Monoclinic Pb6SSe3Te2 from first principles

The starting structure is a calculated one from the Alexandria database (agm004635588).

How was it computed?
We optimised the atoms and lattice with plane-wave r2SCAN in our DFT code, keeping the symmetry. For comparison we relaxed it with PBEsol (our DFT code) and the machine-learned potential PET-OMat-S.

Computing times, on virtual CPUs of a shared AMD EPYC server
Method | k-points | One run
r2SCAN (our DFT code) | 4×4×3 | 84 s on 1 CPU
r2SCAN (VASP) | 4×4×3 | not given
PBEsol (our DFT code) | 4×4×3 | 51 s on 1 CPU
mBJ (VASP) | 4×4×3 | not given
LMBJ (VASP) | 4×4×3 | not given
r2SCAN+SOC (our DFT code) | 4×4×3 | 71 s on 4 CPUs
TASK (VASP) | 4×4×3 | not given
HSE06 (VASP) | 2×2×2 | not given
PET-OMat-S | n/a | under 1 s on 1 CPU
One run is the wall time to compute the 12-atom cell from scratch, at fixed geometry with those k-points, plus any analysis of its bands, orbitals and charges, which differs between methods. Semilocal runs correct the energies, forces and stresses of HSE06 (VASP) for a coarse k-mesh, and a single run's time leaves them out.

The formation energy's elemental references include the S8 molecule.

Where are the atoms?
data_Pb6SSe3Te2
_symmetry_space_group_name_H-M 'C2/m'
_symmetry_Int_Tables_number 12
_cell_length_a 7.674
_cell_length_b 13.319
_cell_length_c 7.675
_cell_angle_alpha 90
_cell_angle_beta 109.63
_cell_angle_gamma 90
loop_
_atom_site_label
_atom_site_fract_x
_atom_site_fract_y
_atom_site_fract_z
S1 0 0.5 0
Se1 0 0 0.5
Se2 0 0.3257 0.5
Te1 0 0.165 0
Pb1 0.2709 0 0.2512
Pb2 0.246 0.3411 0.26

What does the calculation predict?
Method | Formation energy (eV/atom) | Bulk modulus (GPa) | Shear modulus (GPa)
r2SCAN | −0.604 | n/a | n/a
PBEsol | −0.467 | 50 | 28
PET-OMat-S | −0.497 | 41 | 21

The tight-binding model GFN1-xTB disagrees on the bulk modulus, giving 95 GPa.

What is known of its stability?
The polar vibrations of monochalcogenides of Ge, Sn or Pb are sensitive to the pseudopotential, the basis and, with a narrow gap or none, the k-mesh. Under one functional, two programs can differ on them by tens of cm⁻¹, and even on whether the cell is stable, so a difference between methods needn't come from the functional. At 0 K, PBEsol finds a vibration that is very soft or unstable.